RhPtTi2 (P4/mmm)

RhPtTi2 was built from RhPtAl2 (P4/mmm; itself made from PtAl by substitution) by replacing Al by Ti.

Structure relaxed by PBEsol in the program VASP. Relaxed separately: the machine-learned potential SevenNet-l3i5.

Computing times, on virtual CPUs of a shared server
Method | k-points | One run
PBEsol (VASP) | 12×12×6 | 60 s on 1 CPU
MS2 (VASP) | 12×12×6 | 3.7 min on 2 CPUs
SevenNet-l3i5 | n/a | under 1 s on 1 CPU
One run is the wall time to compute the 4-atom cell from scratch, at fixed geometry with those k-points, plus any analysis of its bands, orbitals and charges, which differs between methods.

A machine-learned potential finds that this structure, once disturbed, distorts and gains at least 42 meV per atom. The plasma energy is the unscreened one, from the bands' slopes on the Fermi surface, which was sampled on a fine grid of its own, and not on the k-mesh. It is not the plasmon's energy, which is shifted by transitions between bands. Among metals that have been measured, Drude fits to optical data mostly come within 10% of such values for simple and noble metals. They are up to about 40% lower for transition metals and their compounds, and lower still for strongly correlated ones. The mean over directions is a root mean square. Spin-orbit coupling can matter with Pt: in tests on metals with 5d elements, it lowered the plasma energy by 5% typically and 17% at most. The product ρλ of resistivity and mean free path follows from the Fermi surface alone, which was sampled on a fine grid of its own, and not on the k-mesh. It assumes one mean free path λ for all electrons, and gives neither ρ nor λ by itself. The smaller it is, the less resistivity a thin film's or wire's surfaces add. As a guide to real films it is rough: among metals that have been measured, fits to resistivity against thickness match it for some, and are larger for most, at times tenfold. The mean over directions is a harmonic one. Spin-orbit coupling can matter with Pt: in tests on W and Pt, it raised ρλ by 10 to 25%.

The crystal is tetragonal (P4/mmm). Its primitive cell in JSON:
{"lattice_angstrom": [[3.258, 0.0, 0.0], [0.0, 3.258, 0.0], [0.0, 0.0, 5.6243]], "species": ["Ti", "Ti", "Rh", "Pt"], "fractional": [[0.0, 0.0, 0.7547], [0.0, 0.0, 0.2453], [0.5, 0.5, 0.0], [0.5, 0.5, 0.5]]}

Property | PBEsol | SevenNet-l3i5
Formation energy (eV/atom) | −0.783 | −0.831
Volume per atom (Å³) | 14.93 | 15.62
Drude plasma energy (mean over directions), in eV | 5.72 | n/a
Resistivity times mean free path, ρλ (mean over directions), in 10⁻¹⁶ Ω m² | 6.29 | n/a

It has no band gap in PBEsol, and the states at the Fermi level are mainly Ti d.

At 0 K, PBEsol finds no imaginary vibration at the zone centre, though SevenNet-l3i5 finds almost no stiffness against one strain.